Crystal record: MgHfF6 (Fm-3m)

The starting structure is a calculated one, made by putting other elements into a structure from the Materials Project or the Crystallography Open Database and relaxing it with the learned potential PET-OMat.

Method
HSE06: hybrid DFT (VASP), gave the structure
r2SCAN: meta-GGA DFT (VASP), relaxed for itself
PET-MAD-S 1.6+D3(BJ): machine-learned potential, relaxed for itself

Computing times, on virtual CPUs of a shared Intel Xeon server
Method | k-points | One run
HSE06 (VASP) | 4×4×4 | not given
r2SCAN (VASP) | 6×6×6 | not given
TM (VASP) | 6×6×6 | not given
SCAN (GPAW) | 6×6×6 | 4.2 min on 2 CPUs
r2SCAN0 (VASP) | 3×3×3 | not given
HSE06+BSE (VASP) | 5×5×5 | not given
PET-MAD-S 1.6+D3(BJ) | n/a | under 1 s on 1 CPU
One run is the wall time to compute the 8-atom cell from scratch, at fixed geometry with those k-points, plus any analysis of its bands, orbitals and charges, which differs between methods. Semilocal runs correct the energies, forces and stresses of HSE06 (VASP) for a coarse k-mesh, and a single run's time leaves them out. The time of a method with +BSE in its name includes its semilocal bands and screening, but not the run whose gap it borrows.

Structure
data_MgHfF6
_symmetry_space_group_name_H-M 'Fm-3m'
_symmetry_Int_Tables_number 225
_cell_length_a 7.942
_cell_length_b 7.942
_cell_length_c 7.942
_cell_angle_alpha 90
_cell_angle_beta 90
_cell_angle_gamma 90
loop_
_atom_site_label
_atom_site_fract_x
_atom_site_fract_y
_atom_site_fract_z
F1 0 0 0.2496
Mg1 0 0 0
Hf1 0 0 0.5

Stability
At 0 K, PBEsol in the program Quantum ESPRESSO finds no imaginary vibration at the zone centre, though local-orbital PBEsol in the program SIESTA finds it unstable, with imaginary vibration at the zone centre (down to 45i cm⁻¹).

Properties
Property | HSE06 | r2SCAN | PET-MAD-S 1.6+D3(BJ)
Band gap (eV) | 9.76 | 8.40 | n/a
Formation energy (eV/atom) | −3.943 | −4.064 | −4.009
Volume per atom (Å³) | 15.66 | 15.47 | 15.64
Bulk modulus (GPa) | n/a | n/a | 81

In HSE06 the gap is direct; the valence edge is mainly F p; the conduction edge is mainly F s and Hf s. Excitons were added by the Bethe-Salpeter equation (HSE06+BSE, in VASP), on PBEsol bands moved rigidly to the gap of HSE06. In tests, such excitons' binding energies lay up to 35% above those of published calculations. The ions are held still. In a polar crystal their screening weakens the real binding, at times severalfold if it is well under 1 eV. The equation's k-mesh and limited bands can put its refractive index 5% off, or 10% near the absorption edge. HSE06's gap is often 1 to 3 eV too narrow in a wide-gap crystal, and about 1 eV in a thin film, which puts the excitons too low by as much, and an index up to 15% too high. In HSE06+BSE, the lowest direct exciton's binding energy is 3.53 eV, the lowest bright exciton's energy is 7.18 eV and the mean refractive index at 589 nm is 1.45. The binding energy counts from the smallest direct gap, and that exciton is dark or weak.

Experiment
The measured lattice constant a is 7.9163 Å at 301 K (Keerthisinghe et al., 2023), while HSE06 gives 7.942 Å.